Relaxed structures: CoNiGeSi

In CoNiGeSi, every Co atom was replaced by Mo, Ru or Ir. Each began in the structure of CoNiGeSi, and the atoms and the lattice relaxed within its symmetry.

RuNiGeSi (P21/m), held on the lattice of CoNiGeSi, relaxed in PBE (VASP):
{"group": "P2_1/m", "cell": {"a": 5.296, "b": 3.249, "c": 5.916, "beta": 90.21}, "sites": [["Ge", "2e", 0.327, 0.75, 0.917], ["Ni", "2e", 0.4858, 0.75, 0.3183], ["Ru", "2e", 0.0028, 0.25, 0.8002], ["Si", "2e", 0.1851, 0.25, 0.4378]]}
